Relaxed structures: TlInSb4

One point defect at a time was put into TlInSb4: In-on-Tl antisite; Sb-on-Tl antisite. The perfect cell has 36 atoms. Its lattice was held, and the atoms relaxed.

TlInSb4 (P6/mmm), relaxed in r2SCAN (VASP):
{"group": "P6/mmm", "cell": {"a": 5.485, "c": 6.778}, "sites": [["In", "1a", 0, 0, 0], ["Sb", "4h", "1/3", "2/3", 0.2185], ["Tl", "1b", 0, 0, 0.5]]}

TlInSb4 (P6/mmm), relaxed in PBEsol (VASP):
{"group": "P6/mmm", "cell": {"a": 5.409, "c": 6.495}, "sites": [["In", "1a", 0, 0, 0], ["Sb", "4h", "1/3", "2/3", 0.2321], ["Tl", "1b", 0, 0, 0.5]]}

A neutral In-on-Tl antisite in TlInSb4 (P6/mmm), 36-atom cell, relaxed in r2SCAN (VASP):
{"group": "P6/mmm", "cell": {"a": 9.501, "c": 13.557}, "sites": [["In", "1a", 0, 0, 0], ["In", "2e", 0, 0, 0.2459], ["In", "4h", "1/3", "2/3", 0.2495], ["Sb", "12n", 0, 0.3325, 0.1389], ["Sb", "12n", 0, 0.3335, 0.3583], ["Tl", "1b", 0, 0, 0.5], ["Tl", "2c", "1/3", "2/3", 0], ["Tl", "2d", "1/3", "2/3", 0.5]]}

A neutral In-on-Tl antisite in TlInSb4 (P6/mmm), 36-atom cell, relaxed in PBEsol (VASP):
{"group": "P6/mmm", "cell": {"a": 9.368, "c": 12.99}, "sites": [["In", "1a", 0, 0, 0], ["In", "2e", 0, 0, 0.2474], ["In", "4h", "1/3", "2/3", 0.2499], ["Sb", "12n", 0, 0.3326, 0.1327], ["Sb", "12n", 0, 0.3334, 0.3662], ["Tl", "1b", 0, 0, 0.5], ["Tl", "2c", "1/3", "2/3", 0], ["Tl", "2d", "1/3", "2/3", 0.5]]}

A neutral Sb-on-Tl antisite in TlInSb4 (P6/mmm), 36-atom cell, relaxed in r2SCAN (VASP):
{"group": "P6/mmm", "cell": {"a": 9.501, "c": 13.557}, "sites": [["In", "2e", 0, 0, 0.236], ["In", "4h", "1/3", "2/3", 0.2498], ["Sb", "1a", 0, 0, 0], ["Sb", "12n", 0, 0.3326, 0.1379], ["Sb", "12n", 0, 0.3349, 0.3571], ["Tl", "1b", 0, 0, 0.5], ["Tl", "2c", "1/3", "2/3", 0], ["Tl", "2d", "1/3", "2/3", 0.5]]}

A neutral Sb-on-Tl antisite in TlInSb4 (P6/mmm), 36-atom cell, relaxed in PBEsol (VASP):
{"group": "P6/mmm", "cell": {"a": 9.368, "c": 12.99}, "sites": [["In", "2e", 0, 0, 0.2446], ["In", "4h", "1/3", "2/3", 0.2513], ["Sb", "1a", 0, 0, 0], ["Sb", "12n", 0, 0.3328, 0.3684], ["Sb", "12n", 0, 0.3336, 0.1297], ["Tl", "1b", 0, 0, 0.5], ["Tl", "2c", "1/3", "2/3", 0], ["Tl", "2d", "1/3", "2/3", 0.5]]}
